Relaxed structures: HfZnAl2

In HfZnAl2, every Zn atom was replaced by Mg, Cu or Ga. Each began in the structure of HfZnAl2, and the atoms and the lattice relaxed within its symmetry.

HfZnAl2 (P4/mmm), relaxed in LDA (VASP):
{"group": "P4/mmm", "cell": {"a": 3.992, "c": 3.954}, "sites": [["Al", "2e", 0, 0.5, 0.5], ["Hf", "1a", 0, 0, 0], ["Zn", "1c", 0.5, 0.5, 0]]}

HfZnAl2 (P4/mmm), relaxed in SG4 (VASP):
{"group": "P4/mmm", "cell": {"a": 4.029, "c": 3.995}, "sites": [["Al", "2e", 0, 0.5, 0.5], ["Hf", "1a", 0, 0, 0], ["Zn", "1c", 0.5, 0.5, 0]]}

HfZnAl2 (P4/mmm), relaxed in revTPSS (VASP):
{"group": "P4/mmm", "cell": {"a": 4.016, "c": 3.986}, "sites": [["Al", "2e", 0, 0.5, 0.5], ["Hf", "1a", 0, 0, 0], ["Zn", "1c", 0.5, 0.5, 0]]}

HfZnAl2 (P4/mmm), relaxed in optB88-vdW (CP2K):
{"group": "P4/mmm", "cell": {"a": 4.079, "c": 4.038}, "sites": [["Al", "2e", 0, 0.5, 0.5], ["Hf", "1a", 0, 0, 0], ["Zn", "1c", 0.5, 0.5, 0]]}

HfMgAl2 (P4/mmm), relaxed in revTPSS (VASP):
{"group": "P4/mmm", "cell": {"a": 4.185, "c": 4.065}, "sites": [["Al", "2e", 0, 0.5, 0.5], ["Hf", "1a", 0, 0, 0], ["Mg", "1c", 0.5, 0.5, 0]]}

HfMgAl2 (P4/mmm), relaxed in optB88-vdW (CP2K):
{"group": "P4/mmm", "cell": {"a": 4.232, "c": 4.093}, "sites": [["Al", "2e", 0, 0.5, 0.5], ["Hf", "1a", 0, 0, 0], ["Mg", "1c", 0.5, 0.5, 0]]}

HfCuAl2 (P4/mmm), relaxed in revTPSS (VASP):
{"group": "P4/mmm", "cell": {"a": 3.988, "c": 3.93}, "sites": [["Al", "2e", 0, 0.5, 0.5], ["Cu", "1c", 0.5, 0.5, 0], ["Hf", "1a", 0, 0, 0]]}

HfCuAl2 (P4/mmm), relaxed in optB88-vdW (CP2K):
{"group": "P4/mmm", "cell": {"a": 4.042, "c": 3.974}, "sites": [["Al", "2e", 0, 0.5, 0.5], ["Cu", "1c", 0.5, 0.5, 0], ["Hf", "1a", 0, 0, 0]]}

HfGaAl2 (P4/mmm), relaxed in PBEsol (our DFT code):
{"group": "P4/mmm", "cell": {"a": 4.04, "c": 4.046}, "sites": [["Al", "2e", 0, 0.5, 0.5], ["Ga", "1c", 0.5, 0.5, 0], ["Hf", "1a", 0, 0, 0]]}

HfGaAl2 (P4/mmm), relaxed in LDA (VASP):
{"group": "P4/mmm", "cell": {"a": 4.006, "c": 4.011}, "sites": [["Al", "2e", 0, 0.5, 0.5], ["Ga", "1c", 0.5, 0.5, 0], ["Hf", "1a", 0, 0, 0]]}

HfGaAl2 (P4/mmm), relaxed in SG4 (VASP):
{"group": "P4/mmm", "cell": {"a": 4.041, "c": 4.054}, "sites": [["Al", "2e", 0, 0.5, 0.5], ["Ga", "1c", 0.5, 0.5, 0], ["Hf", "1a", 0, 0, 0]]}

HfGaAl2 (P4/mmm), relaxed in revTPSS (VASP):
{"group": "P4/mmm", "cell": {"a": 4.035, "c": 4.047}, "sites": [["Al", "2e", 0, 0.5, 0.5], ["Ga", "1c", 0.5, 0.5, 0], ["Hf", "1a", 0, 0, 0]]}

HfGaAl2 (P4/mmm), relaxed in HSE06 (our DFT code):
{"group": "P4/mmm", "cell": {"a": 4.068, "c": 4.085}, "sites": [["Al", "2e", 0, 0.5, 0.5], ["Ga", "1c", 0.5, 0.5, 0], ["Hf", "1a", 0, 0, 0]]}

HfGaAl2 (P4/mmm), relaxed in optB88-vdW (CP2K):
{"group": "P4/mmm", "cell": {"a": 4.091, "c": 4.113}, "sites": [["Al", "2e", 0, 0.5, 0.5], ["Ga", "1c", 0.5, 0.5, 0], ["Hf", "1a", 0, 0, 0]]}

HfMgAl2 (P4/mmm), held on the lattice of HfZnAl2, relaxed in r2SCAN (our DFT code):
{"group": "P4/mmm", "cell": {"a": 4.042, "c": 4.002}, "sites": [["Al", "2e", 0, 0.5, 0.5], ["Hf", "1a", 0, 0, 0], ["Mg", "1c", 0.5, 0.5, 0]]}

HfMgAl2 (P4/mmm), held on the lattice of HfZnAl2, relaxed in PBEsol (our DFT code):
{"group": "P4/mmm", "cell": {"a": 4.026, "c": 3.987}, "sites": [["Al", "2e", 0, 0.5, 0.5], ["Hf", "1a", 0, 0, 0], ["Mg", "1c", 0.5, 0.5, 0]]}

HfMgAl2 (P4/mmm), held on the lattice of HfZnAl2, relaxed in revTPSS (VASP):
{"group": "P4/mmm", "cell": {"a": 4.016, "c": 3.986}, "sites": [["Al", "2e", 0, 0.5, 0.5], ["Hf", "1a", 0, 0, 0], ["Mg", "1c", 0.5, 0.5, 0]]}

HfMgAl2 (P4/mmm), held on the lattice of HfZnAl2, relaxed in HSE06 (our DFT code):
{"group": "P4/mmm", "cell": {"a": 4.065, "c": 4.015}, "sites": [["Al", "2e", 0, 0.5, 0.5], ["Hf", "1a", 0, 0, 0], ["Mg", "1c", 0.5, 0.5, 0]]}

HfMgAl2 (P4/mmm), held on the lattice of HfZnAl2, relaxed in optB88-vdW (CP2K):
{"group": "P4/mmm", "cell": {"a": 4.079, "c": 4.038}, "sites": [["Al", "2e", 0, 0.5, 0.5], ["Hf", "1a", 0, 0, 0], ["Mg", "1c", 0.5, 0.5, 0]]}
